Relaxed structures: HfZrSn

In HfZrSn, one Hf atom in 9 was replaced by Na, Ti or Nb. All runs used one cell of 27 atoms, in which the atoms and the lattice relaxed.

HfZrSn (P31m), relaxed in r2SCAN (our DFT code):
{"group": "P31m", "cell": {"a": 7.739, "c": 3.917}, "sites": [["Hf", "3c", 0, 0.7404, 0.0001], ["Sn", "1a", 0, 0, 0.5001], ["Sn", "2b", "1/3", "2/3", 0.9999], ["Zr", "3c", 0, 0.4022, 0.5]]}

HfZrSn (P31m), relaxed in PBEsol (our DFT code):
{"group": "P31m", "cell": {"a": 7.694, "c": 3.856}, "sites": [["Hf", "3c", 0, 0.2614, 0.9999], ["Sn", "1a", 0, 0, 0.4999], ["Sn", "2b", "1/3", "2/3", 0.0001], ["Zr", "3c", 0, 0.5986, 0.5]]}

HfZrSn (P31m), relaxed in SOGGA (VASP):
{"group": "P31m", "cell": {"a": 7.683, "c": 3.838}, "sites": [["Hf", "3c", 0, 0.7386, 0.0001], ["Sn", "1a", 0, 0, 0.5002], ["Sn", "2b", "1/3", "2/3", 0.9998], ["Zr", "3c", 0, 0.4012, 0.5]]}

HfZrSn (P31m), relaxed in HSE06 (our DFT code):
{"group": "P31m", "cell": {"a": 7.737, "c": 3.904}, "sites": [["Hf", "3c", 0, 0.7405, 0.0001], ["Sn", "1a", 0, 0, 0.5002], ["Sn", "2b", "1/3", "2/3", 0.9999], ["Zr", "3c", 0, 0.4023, 0.5]]}

Na substituting for Hf in HfZrSn (P31m), 1 in 9, relaxed in r2SCAN (our DFT code):
27
Lattice="7.7632 -0.0166 3.8918 -3.8968 6.7495 3.8934 -3.8672 -6.7315 3.8918" pbc="T T T"
Zr -1.551 -2.683 1.95
Zr 3.099 0.002 1.95
Sn -0.018 0.032 1.959
Zr -1.533 2.656 1.974
Hf -2.883 -4.981 3.848
Hf 5.755 0.006 3.848
Sn -0.006 -4.461 3.914
Sn 3.866 -2.225 3.914
Hf 1.005 -1.74 3.872
Hf -2.026 0.007 3.946
Hf 1.007 1.758 3.946
Sn -3.868 2.272 3.883
Sn -0.033 4.486 3.883
Hf -2.898 5.02 3.914
Zr 2.373 -4.111 5.793
Zr -1.607 -2.72 5.799
Zr 3.159 0.032 5.799
Sn 0.03 -0.052 5.905
Zr -4.617 0.045 5.88
Zr -1.556 2.695 5.863
Zr 2.27 4.02 5.88
Sn 0.017 -4.486 7.769
Sn 3.876 -2.258 7.769
Na 1.064 -1.843 7.774
Hf -2.099 0.023 7.775
Hf 1.03 1.829 7.775
Sn 0.031 -0.054 9.65

Na substituting for Hf in HfZrSn (P31m), 1 in 9, relaxed in PBEsol (our DFT code):
27
Lattice="7.7179 -0.0145 3.8311 -3.8723 6.7071 3.8326 -3.8464 -6.6912 3.8311" pbc="T T T"
Zr -1.536 -2.661 1.921
Sn -0.016 0.028 1.934
Zr 3.073 -0.001 1.921
Zr -1.518 2.629 1.941
Hf -2.863 -4.943 3.786
Hf 1.004 -1.74 3.825
Hf 5.712 0.008 3.786
Sn -3.838 2.259 3.82
Sn -0.037 4.453 3.82
Hf -2.875 4.98 3.845
Sn -0.009 -4.434 3.856
Sn 3.845 -2.209 3.856
Hf -2.031 0 3.888
Hf 1.015 1.759 3.888
Zr 2.363 -4.093 5.699
Zr -1.597 -2.698 5.712
Zr 3.135 0.034 5.712
Zr -4.595 0.043 5.783
Sn 0.023 -0.041 5.818
Zr -1.545 2.676 5.774
Zr 2.26 4 5.783
Sn 0.021 -4.457 7.645
Sn 3.85 -2.246 7.645
Na 1.063 -1.841 7.649
Hf -2.108 0.019 7.654
Hf 1.038 1.835 7.654
Sn 0.028 -0.048 9.491

Na substituting for Hf in HfZrSn (P31m), 1 in 9, relaxed in SOGGA (VASP):
27
Lattice="7.7083 -0.012 3.8123 -3.8655 6.6952 3.8142 -3.8438 -6.6816 3.8123" pbc="T T T"
Zr -1.534 -2.655 1.911
Sn -0.017 0.03 1.924
Zr 3.067 0.001 1.911
Zr -1.516 2.626 1.933
Hf -2.86 -4.936 3.767
Sn -0.011 -4.427 3.837
Sn 3.84 -2.204 3.837
Hf 1.003 -1.737 3.805
Hf 5.705 0.009 3.767
Sn -3.833 2.254 3.802
Sn -0.036 4.446 3.802
Hf -2.87 4.971 3.828
Hf -2.028 -0.002 3.869
Hf 1.015 1.755 3.869
Zr 2.359 -4.085 5.669
Zr -1.594 -2.692 5.687
Zr 3.129 0.034 5.687
Zr -1.541 2.669 5.746
Zr -4.593 0.04 5.753
Sn 0.023 -0.04 5.792
Zr 2.262 3.998 5.753
Sn 0.019 -4.451 7.608
Sn 3.845 -2.242 7.608
Na 1.063 -1.841 7.612
Hf -2.107 0.017 7.617
Hf 1.039 1.833 7.617
Sn 0.027 -0.047 9.443

Na substituting for Hf in HfZrSn (P31m), 1 in 9, relaxed in HSE06 (our DFT code):
27
Lattice="7.7592 -0.0148 3.8798 -3.893 6.7429 3.881 -3.8668 -6.727 3.8798" pbc="T T T"
Zr -1.55 -2.679 1.946
Zr 3.095 0.003 1.946
Sn -0.018 0.032 1.953
Zr -1.534 2.657 1.97
Hf -2.883 -4.977 3.836
Hf 5.752 0.009 3.836
Sn -0.009 -4.458 3.9
Sn 3.865 -2.221 3.9
Hf 1.004 -1.74 3.863
Hf -2.025 0.005 3.936
Hf 1.009 1.756 3.936
Sn -3.865 2.268 3.87
Sn -0.031 4.481 3.87
Hf -2.895 5.014 3.894
Zr 2.368 -4.101 5.771
Zr -1.601 -2.72 5.778
Zr 3.156 0.026 5.778
Zr -1.554 2.691 5.848
Sn 0.032 -0.055 5.89
Zr -4.617 0.039 5.863
Zr 2.275 4.018 5.863
Sn 0.016 -4.484 7.746
Sn 3.875 -2.256 7.746
Hf -2.105 0.022 7.748
Hf 1.034 1.834 7.748
Na 1.065 -1.845 7.754
Sn 0.028 -0.049 9.617

Ti substituting for Hf in HfZrSn (P31m), 1 in 9, relaxed in r2SCAN (our DFT code):
27
Lattice="7.7167 0.0084 3.9129 -3.8513 6.6706 3.9133 -3.8656 -6.6787 3.9129" pbc="T T T"
Zr -1.56 2.703 1.949
Zr -1.567 -2.675 1.956
Sn -0.019 0.034 1.958
Zr 3.1 0.019 1.956
Hf -2.882 -4.948 3.876
Sn -0.018 -4.445 3.913
Sn 3.858 -2.206 3.913
Hf 0.998 -1.728 3.883
Hf 5.727 0.022 3.876
Sn -3.849 2.22 3.916
Sn 0.002 4.443 3.916
Hf -2.856 4.946 3.941
Hf -1.989 -0.014 3.953
Hf 1.006 1.716 3.953
Zr 2.3 -3.984 5.866
Zr -1.567 -2.688 5.868
Sn 0.04 -0.07 5.92
Zr -4.613 -0.013 5.87
Zr 3.111 0.013 5.868
Zr -1.54 2.668 5.879
Zr 2.318 3.989 5.87
Sn 0.007 -4.401 7.821
Sn 3.808 -2.206 7.821
Ti 1.008 -1.747 7.831
Hf -2.014 0 7.824
Hf 1.007 1.745 7.824
Sn 0.034 -0.058 9.735

Ti substituting for Hf in HfZrSn (P31m), 1 in 9, relaxed in PBEsol (our DFT code):
27
Lattice="7.6703 0.009 3.8531 -3.8275 6.6293 3.8533 -3.8429 -6.6381 3.8531" pbc="T T T"
Zr -1.555 -2.653 1.927
Sn -0.019 0.033 1.928
Zr 3.075 0.02 1.927
Zr -1.548 2.68 1.919
Hf -2.862 -4.908 3.815
Hf 0.998 -1.729 3.825
Hf 5.681 0.025 3.815
Sn -0.021 -4.417 3.853
Sn 3.836 -2.19 3.853
Hf -1.989 -0.015 3.894
Hf 1.007 1.715 3.894
Sn -3.825 2.205 3.857
Sn 0.003 4.415 3.857
Hf -2.831 4.904 3.881
Zr 2.289 -3.965 5.774
Zr -1.557 -2.666 5.777
Sn 0.041 -0.071 5.833
Zr -4.591 -0.013 5.781
Zr 3.087 0.016 5.777
Zr -1.527 2.646 5.791
Zr 2.307 3.97 5.781
Sn 0.006 -4.372 7.7
Sn 3.783 -2.191 7.7
Ti 1.011 -1.751 7.711
Hf -2.016 0.001 7.705
Hf 1.007 1.747 7.705
Sn 0.035 -0.061 9.582

Ti substituting for Hf in HfZrSn (P31m), 1 in 9, relaxed in SOGGA (VASP):
27
Lattice="7.6616 0.0092 3.833 -3.823 6.6217 3.8333 -3.8387 -6.6305 3.833" pbc="T T T"
Zr -1.552 -2.649 1.917
Sn -0.018 0.031 1.919
Zr 3.07 0.019 1.917
Zr -1.545 2.676 1.91
Hf -2.857 -4.903 3.796
Sn -0.021 -4.412 3.832
Sn 3.831 -2.188 3.832
Hf 0.997 -1.727 3.807
Hf 5.674 0.023 3.796
Sn -3.82 2.203 3.837
Sn 0.002 4.41 3.837
Hf -1.987 -0.015 3.873
Hf 1.007 1.714 3.873
Hf -2.828 4.898 3.858
Zr 2.286 -3.96 5.744
Zr -1.554 -2.662 5.748
Zr -4.589 -0.013 5.75
Zr 3.082 0.015 5.748
Zr 2.306 3.968 5.75
Sn 0.039 -0.068 5.803
Zr -1.526 2.643 5.76
Sn 0.006 -4.369 7.661
Sn 3.781 -2.19 7.661
Ti 1.01 -1.75 7.67
Hf -2.016 0 7.664
Hf 1.008 1.746 7.664
Sn 0.033 -0.057 9.531

Ti substituting for Hf in HfZrSn (P31m), 1 in 9, relaxed in HSE06 (our DFT code):
27
Lattice="7.7111 0.0089 3.8997 -3.8481 6.6651 3.9002 -3.8632 -6.6736 3.8997" pbc="T T T"
Zr -1.567 -2.674 1.949
Zr 3.099 0.02 1.949
Zr -1.562 2.705 1.939
Sn -0.02 0.035 1.952
Hf -2.881 -4.946 3.862
Sn -0.019 -4.442 3.899
Sn 3.856 -2.205 3.899
Hf 0.996 -1.726 3.868
Hf -1.987 -0.015 3.941
Hf 5.724 0.022 3.862
Hf 1.006 1.713 3.941
Sn -3.846 2.217 3.902
Sn 0.003 4.44 3.902
Hf -2.854 4.943 3.93
Zr 2.295 -3.976 5.848
Zr -4.611 -0.016 5.848
Zr 2.319 3.986 5.848
Zr -1.562 -2.687 5.851
Sn 0.042 -0.073 5.901
Zr 3.108 0.01 5.851
Zr -1.539 2.666 5.86
Sn 0.007 -4.395 7.795
Sn 3.803 -2.204 7.795
Ti 1.005 -1.742 7.805
Hf -2.01 0 7.798
Hf 1.005 1.741 7.798
Sn 0.035 -0.061 9.701

Nb substituting for Hf in HfZrSn (P31m), 1 in 9, relaxed in r2SCAN (our DFT code):
27
Lattice="7.7055 0.0042 3.9277 -3.8496 6.6678 3.9287 -3.8564 -6.6711 3.9277" pbc="T T T"
Zr -1.568 2.716 1.936
Zr -1.56 -2.682 1.96
Sn -0.013 0.023 1.963
Zr 3.103 0.01 1.96
Hf -2.867 -4.948 3.907
Sn -0.011 -4.442 3.924
Sn 3.853 -2.211 3.924
Hf 0.993 -1.72 3.908
Hf 5.719 0.009 3.907
Sn -3.847 2.217 3.927
Sn 0.003 4.44 3.927
Hf -2.857 4.949 3.943
Hf -1.983 -0.008 3.953
Hf 0.998 1.713 3.953
Zr 2.289 -3.965 5.907
Zr -1.532 -2.684 5.907
Zr -4.619 -0.026 5.878
Sn 0.024 -0.042 5.923
Zr 3.09 -0.015 5.907
Zr -1.542 2.671 5.899
Zr 2.332 3.987 5.878
Sn -0.004 -4.43 7.856
Sn 3.839 -2.212 7.856
Nb 1 -1.732 7.869
Hf -2.007 0.009 7.857
Hf 0.996 1.743 7.857
Sn 0.015 -0.027 9.796

Nb substituting for Hf in HfZrSn (P31m), 1 in 9, relaxed in PBEsol (our DFT code):
27
Lattice="7.6611 0.0051 3.8672 -3.8267 6.628 3.8683 -3.8349 -6.6322 3.8672" pbc="T T T"
Zr -1.549 -2.662 1.93
Sn -0.011 0.02 1.934
Zr 3.08 0.011 1.93
Zr -1.555 2.693 1.909
Hf -2.847 -4.907 3.848
Hf 0.996 -1.724 3.85
Hf 5.673 0.011 3.848
Sn -0.014 -4.417 3.863
Sn 3.832 -2.197 3.863
Hf -1.985 -0.008 3.892
Hf 1 1.715 3.892
Sn -3.825 2.203 3.868
Sn 0.004 4.414 3.868
Hf -2.833 4.906 3.88
Zr 2.278 -3.946 5.814
Zr -1.523 -2.662 5.815
Zr -4.599 -0.026 5.788
Sn 0.025 -0.043 5.832
Zr 3.067 -0.012 5.815
Zr -1.53 2.651 5.808
Zr 2.322 3.97 5.788
Sn -0.003 -4.401 7.734
Sn 3.813 -2.198 7.734
Nb 1.001 -1.734 7.748
Hf -2.009 0.008 7.734
Hf 0.998 1.744 7.734
Sn 0.015 -0.026 9.644

Nb substituting for Hf in HfZrSn (P31m), 1 in 9, relaxed in SOGGA (VASP):
27
Lattice="7.6491 0.0052 3.85 -3.8207 6.6176 3.8512 -3.8291 -6.6217 3.85" pbc="T T T"
Zr -1.547 -2.657 1.922
Sn -0.011 0.018 1.925
Zr 3.074 0.011 1.922
Zr -1.551 2.687 1.902
Hf -2.842 -4.9 3.832
Sn -0.013 -4.41 3.845
Sn 3.826 -2.193 3.845
Hf 0.994 -1.722 3.835
Hf 5.665 0.011 3.832
Hf -1.982 -0.008 3.873
Hf 0.999 1.713 3.873
Sn -3.819 2.2 3.852
Sn 0.004 4.407 3.852
Hf -2.828 4.899 3.862
Zr 2.275 -3.94 5.787
Zr -1.52 -2.657 5.789
Zr -4.593 -0.025 5.763
Sn 0.024 -0.041 5.806
Zr 3.061 -0.012 5.789
Zr -1.528 2.646 5.783
Zr 2.319 3.965 5.763
Sn -0.002 -4.394 7.7
Sn 3.806 -2.195 7.7
Nb 0.999 -1.73 7.713
Hf -2.005 0.007 7.7
Hf 0.997 1.74 7.7
Sn 0.014 -0.025 9.601

Nb substituting for Hf in HfZrSn (P31m), 1 in 9, relaxed in HSE06 (our DFT code):
27
Lattice="7.6962 0.0036 3.9196 -3.8455 6.6607 3.9208 -3.8512 -6.6633 3.9196" pbc="T T T"
Zr -1.568 2.715 1.929
Zr -1.56 -2.679 1.956
Sn -0.015 0.025 1.96
Zr 3.1 0.012 1.956
Hf -2.865 -4.944 3.898
Sn -0.012 -4.438 3.916
Sn 3.849 -2.209 3.916
Hf 0.991 -1.717 3.898
Hf -1.979 -0.009 3.948
Hf 5.714 0.009 3.898
Hf 0.998 1.71 3.948
Sn -3.842 2.216 3.919
Sn 0.002 4.435 3.919
Hf -2.857 4.948 3.938
Zr 2.286 -3.959 5.896
Zr -1.527 -2.681 5.897
Zr -4.616 -0.029 5.863
Sn 0.028 -0.048 5.912
Zr 3.085 -0.018 5.897
Zr -1.54 2.667 5.887
Zr 2.333 3.983 5.863
Sn -0.001 -4.421 7.84
Sn 3.829 -2.209 7.84
Hf -2.004 0.01 7.838
Hf 0.994 1.74 7.838
Nb 0.997 -1.728 7.855
Sn 0.017 -0.029 9.774
